Computed properties of CdHg2ZnS4 (R3m)

The starting structure is that of ZnS (F-43m), with 1/2 of the Zn replaced by Hg and 1/4 of the Zn replaced by Cd in one ordered arrangement.

The geometry is from r2SCAN (our DFT code, 500 eV cutoff) under symmetry constraints. Single-point runs followed with the hybrid HSE06 (our DFT code).

Computing times, on virtual CPUs of a shared AMD EPYC server
Method | k-points | One run
r2SCAN (our DFT code) | 7×7×7 | 1.9 min on 1 CPU
SCAN+rVV10 (VASP) | 7×7×7 | not given
r2SCAN+rVV10 (our DFT code) | 7×7×7 | 62 s on 1 CPU
HSE06 (our DFT code) | 4×4×4 | 74 s on 2 CPUs
HISS+SOC (our DFT code) | 4×4×4 | 4.8 min on 6 CPUs
One run is the wall time to compute the 8-atom cell from scratch, at fixed geometry with those k-points, plus any analysis of its bands, orbitals and charges, which differs between methods.

Spin-orbit coupling is left out of the properties listed below, though the crystal holds Hg. The formation energy's elemental references include the S8 molecule. For the thermal conductivity, force constants were fitted to randomly displaced supercells, with k-meshes of their own, for the phonons' Boltzmann equation with three-phonon, four-phonon and isotope scattering. The crystal is perfect, ordered and at its 0 K volume, and conduction and scattering by electrons are left out. With r2SCAN or PBEsol, half of about 90 measured crystals came within a fifth and nine in ten within a factor of 2, not counting the softest and most anharmonic, for which no value is given. Heat that tunnels between modes is added, by Wigner's formula. A random alloy can conduct several times less than an ordered one, and tens of times less if its masses differ widely. A learned potential lacks long-range dipole forces, and is typically 10 to 25% from DFT.

Band gap (eV): r2SCAN gives 0.64, HSE06 gives 1.24
Formation energy (eV/atom): r2SCAN gives −0.541
Volume per atom (Å³): r2SCAN gives 24.16
Mean lattice thermal conductivity at 300 K (W/(m K)): r2SCAN gives 1.16

In r2SCAN the gap is direct; the valence edge is mainly S p; the conduction edge is mainly Hg s and S s. With a new fit of force constants to other supercells, with denser k-meshes, and a denser mesh of phonons, r2SCAN gives a mean lattice thermal conductivity at 300 K of 1.31 W/(m K). PBEsol in our DFT code disagrees on the mean lattice thermal conductivity at 300 K, giving 1.68 W/(m K). VdW-DF-cx in the program Quantum ESPRESSO disagrees on the band gap, giving 0.19 eV.

At 0 K, r2SCAN finds no imaginary vibration at the zone centre.

data_CdHg2ZnS4
_symmetry_space_group_name_H-M 'R3m'
_symmetry_Int_Tables_number 160
_cell_length_a 4.074
_cell_length_b 4.074
_cell_length_c 40.35
_cell_angle_alpha 90
_cell_angle_beta 90
_cell_angle_gamma 120
loop_
_atom_site_label
_atom_site_fract_x
_atom_site_fract_y
_atom_site_fract_z
S1 0 0 0.9328
S2 0 0 0.1927
S3 0 0 0.4392
S4 0 0 0.6872
Zn1 0 0 0.2503
Cd1 0 0 0.7498
Hg1 0 0 0.9959
Hg2 0 0 0.5021